Computed properties of Li6CdTl5 (P3m1)

Li6CdTl5 was modelled from Li6CdIn5 (P3m1; itself made from LiIn by substitution) by replacing In by Tl.

The geometry is from PBEsol (GPAW, 550 eV cutoff) under symmetry constraints. Values from the machine-learned potential SevenNet-0 follow a separate relaxation.

Computing times, on virtual CPUs of a shared server
Method | k-points | One run
PBEsol (GPAW) | 8×8×3 | 2.7 min on 2 CPUs
SevenNet-0 | n/a | under 1 s on 1 CPU
One run is the wall time to compute the 12-atom cell from scratch, at fixed geometry with those k-points, plus any analysis of its bands, orbitals and charges, which differs between methods.

An atom moved by 1.1 Å as the cell relaxed, so its bonds may not be those that it was built with. The density of states is a broadened average over interpolated bands, and can be 20% or more from the value at the Fermi level itself.

The crystal is trigonal, P3m1 (No. 156), with a = 4.773 Å, c = 12.246 Å. Its sites are Li 1b (1/3, 2/3, 0.0819), 1a (0, 0, 0.2482), 1a (0, 0, 0.5023), 1c (2/3, 1/3, 0.6661), 1c (2/3, 1/3, 0.9135), 1b (1/3, 2/3, 0.8357); Cd 1c (2/3, 1/3, 0.4256); Tl 1a (0, 0, 0.9986), 1c (2/3, 1/3, 0.1546), 1b (1/3, 2/3, 0.3292), 1b (1/3, 2/3, 0.5936), 1a (0, 0, 0.7507).

At 0 K, SevenNet-0 finds almost no stiffness against one strain.

Property | Method and value
Formation energy (eV/atom) | PBEsol gives −0.230, SevenNet-0 gives −0.206
Volume per atom (Å³) | PBEsol gives 20.13, SevenNet-0 gives 21.40
Density of states within 0.4 eV of E_F (states/eV per atom) | PBEsol gives 0.35

It has no band gap in PBEsol.